Orthorhombic PbMnCl6 from first principles

PbMnCl6 was derived from PbTiCl6 (Pmm2; itself made from RuCl3 by substitution) by replacing Ti by Mn.

How was it computed?
rVV10: plane-wave DFT (our DFT code), gave the structure

Computing times, on virtual CPUs of a shared Intel Xeon (Granite Rapids) server
Method | k-points | One run
rVV10 (our DFT code) | 6×3×5 | 2.3 min on 6 CPUs
r2SCAN (our DFT code) | 6×3×5 | 3.1 min on 4 CPUs
HSE06 (our DFT code) | 3×2×3 | 4 min on 8 CPUs
One run is the wall time to compute the 16-atom cell from scratch, at fixed geometry with those k-points, plus any analysis of its bands, orbitals and charges, which differs between methods.

A machine-learned potential finds that this structure, once disturbed, distorts and gains at least 88 meV per atom. rVV10 often misses the gap of magnetic compounds like this one. The formation energy's elemental references include antiferromagnetic fcc Mn. Bulk PbMnCl6 was computed with parallel spins. At its relaxed geometry under rVV10, one antiparallel start ends within 15 meV per magnetic atom, so the true order is left open. The geometry comes from the rVV10 functional, which tends to make lattice constants too large, by up to about 3%.

Where are the atoms?
data_PbMnCl6
_symmetry_space_group_name_H-M 'Pmma'
_symmetry_Int_Tables_number 51
_cell_length_a 6.443
_cell_length_b 10.759
_cell_length_c 6.159
_cell_angle_alpha 90
_cell_angle_beta 90
_cell_angle_gamma 90
loop_
_atom_site_label
_atom_site_fract_x
_atom_site_fract_y
_atom_site_fract_z
Cl1 0.25 0.5 0.137
Cl2 0.25 0.3158 0.6676
Cl3 0.25 0 0.7013
Cl4 0.25 0.1463 0.1513
Mn1 0 0 0
Pb1 0 0.5 0.5

What does the calculation predict?
Method | Formation energy (eV/atom) | Spin moment per atom (μB) | Volume per atom (Å³)
rVV10 | −0.949 | 0.48 | 26.68

It has no band gap in rVV10. Local-orbital LDA in the program SIESTA disagrees on the volume per atom, giving 23.64 Å³.